Trigonal Pb3Bi2 from first principles

The starting structure is that of Mg3Bi2 (P-3m1), with Mg replaced by Pb.

Our DFT code relaxed the cell in PBE, with our DFT code's soft PAW datasets, plane waves to 420 eV, Gaussian smearing of 0.1 eV. A copy was also relaxed with the machine-learned potential PET-OMat-S.

Computing times, on virtual CPUs of a shared Intel Xeon (Granite Rapids) server
Method | k-points | One run
PBE (our DFT code) | 8×8×5 | 74 s on 1 CPU
r2SCAN (VASP) | 8×8×5 | not given
HSE06 (VASP) | 4×4×3 | not given
PET-OMat-S | n/a | under 1 s on 1 CPU
One run is the wall time to compute the 5-atom cell from scratch, at fixed geometry with those k-points, plus any analysis of its bands, orbitals and charges, which differs between methods.

The density of states is a broadened average over interpolated bands, and can be 20% or more from the value at the Fermi level itself. PBE: This metal's shear constants change too much with the k-mesh or smearing to give.

The crystal is trigonal (P-3m1). Its primitive cell in extended XYZ format, in Å:
5
Lattice="5.3608 0 0 -2.6804 4.6426 0 0 0 7.3462" pbc="T T T"
Pb 0 3.095 4.789
Pb 0 0 0
Pb 2.68 1.548 2.557
Bi 0 3.095 1.52
Bi 2.68 1.548 5.827

At 0 K, PET-OMat-S finds no imaginary vibration in a supercell of 40 atoms. In PBE it is unstable against its elements.

Property | PBE | PET-OMat-S
Formation energy (eV/atom) | 0.027 | 0.038
Volume per atom (Å³) | 36.57 | 36.07
Bulk modulus (GPa) | n/a | 35
Density of states at E_F (states/eV per atom) | 0.39 | n/a
Highest phonon at Γ (cm⁻¹) | 82 | 83

It has no band gap in PBE, and the states at the Fermi level are mainly Pb p and Bi p. With 10×10×7 k-points in place of 8×8×5, PBE gives a density of states at E_F of 0.43 states/eV per atom.